Relaxed structures: TiTa

Hydrostatic pressure was applied to TiTa. The atoms and the lattice relaxed at each pressure.

TiTa (P3m1), at 1.5 GPa, relaxed in PBEsol (GPAW):
{"group": "P3m1", "cell": {"a": 2.88, "c": 14.419}, "sites": [["Ta", "1b", "1/3", "2/3", 0.0803], ["Ta", "1b", "1/3", "2/3", 0.7478], ["Ta", "1c", "2/3", "1/3", 0.2547], ["Ti", "1b", "1/3", "2/3", 0.4224], ["Ti", "1c", "2/3", "1/3", 0.5808], ["Ti", "1c", "2/3", "1/3", 0.914]]}

TiTa (P3m1), at 3 GPa, relaxed in PBEsol (GPAW):
{"group": "P3m1", "cell": {"a": 2.872, "c": 14.373}, "sites": [["Ta", "1b", "1/3", "2/3", 0.0803], ["Ta", "1b", "1/3", "2/3", 0.7477], ["Ta", "1c", "2/3", "1/3", 0.2549], ["Ti", "1b", "1/3", "2/3", 0.4225], ["Ti", "1c", "2/3", "1/3", 0.5807], ["Ti", "1c", "2/3", "1/3", 0.9139]]}

TiTa (P3m1), at 6 GPa, relaxed in PBEsol (GPAW):
{"group": "P3m1", "cell": {"a": 2.856, "c": 14.285}, "sites": [["Ta", "1b", "1/3", "2/3", 0.0803], ["Ta", "1b", "1/3", "2/3", 0.7475], ["Ta", "1c", "2/3", "1/3", 0.2551], ["Ti", "1b", "1/3", "2/3", 0.4227], ["Ti", "1c", "2/3", "1/3", 0.5806], ["Ti", "1c", "2/3", "1/3", 0.9138]]}
